Crystal record: MgTiNi (P6222)

The starting structure is that of Mg2Ni (P6222), with the Mg on one of its sites replaced by Ti.

Method
VASP relaxed the atoms and the lattice in PBE, with PBE PAW potentials (Mg, Ti_pv, Ni_pv), a 520 eV cutoff, Gaussian smearing of 0.1 eV and 6×6×2 k-points along the computed cell's own vectors. The spins are collinear and spin–orbit coupling is left out, so no moment has an orbital part. An atom's moment is the part within a sphere round it, so the atoms' moments needn't add up to the cell's. In a test, a search of spin orders like the one below ended with antiparallel spins for three in four known antiferromagnets, and with parallel ones for seven in eight ferromagnets.

Computing times, on virtual CPUs of a shared Intel Xeon server
Method | k-points | Work | Runs | Total CPU time
PBE (VASP) | 6×6×2 | 1 cell of 18 atoms, relaxed | 4 | 2.9 h
A total includes any relaxation, mostly from another method's geometry, and further runs for band edges, spin states, other properties or references, whose cells and meshes can differ.

The PBE formation energy is against the pure elements, each relaxed by the same method, and has no fitted corrections. In a test on known compounds, such values lay typically 0.05 eV per atom from measured enthalpies, and over 0.18 in one case of ten. It doesn't show whether the crystal is stable against other compounds.

Structure
The crystal is hexagonal (P6222). Its 18-atom cell in extended XYZ format, in Å:
18
Lattice="5.1257 0 0 -2.5629 4.439 0 0 0 12.5993" pbc="T T T"
Mg 2.563 0 1.402
Mg 1.281 2.219 5.602
Mg -1.281 2.219 9.802
Mg 2.563 0 11.197
Mg 1.281 2.219 2.798
Mg -1.281 2.219 6.997
Ti 0 1.469 0
Ti 3.853 0.735 4.2
Ti 1.272 0.735 8.4
Ti 1.291 3.704 8.4
Ti -1.291 3.704 4.2
Ti 2.563 2.97 0
Ni 0 0 2.1
Ni 0 0 6.3
Ni 0 0 10.499
Ni -1.281 2.219 2.1
Ni 2.563 0 6.3
Ni 1.281 2.219 10.499

Spin moments in μB, in the same order of atoms:
PBE: −0.01 −0.01 −0.01 −0.01 −0.01 −0.01 0.74 0.74 0.74 0.74 0.74 0.74 −0.01 −0.01 −0.01 0.00 0.00 0.00

Results
Net spin moment of the 18-atom cell: PBE gives 5.74 μB
Formation energy: PBE gives −0.166 eV/atom
Volume: PBE gives 15.93 Å³ per atom

In PBE the state given has parallel spins, and no gap or one of under 0.1 eV. Its spins started with sizes of 1.5 μB on Ni. The crystal was first relaxed from a start with parallel spins, and two other patterns of signs were then tried at that geometry. The first state is the one given. The nearest other had parallel spins, with a net moment of 1.49 μB for this cell, and lay 20 meV per atom of Ni above it. An order that wasn't tried may lie lower. The relaxation kept the symmetry of the atoms and their starting spins. Any distortions of under 0.02 Å were then averaged out.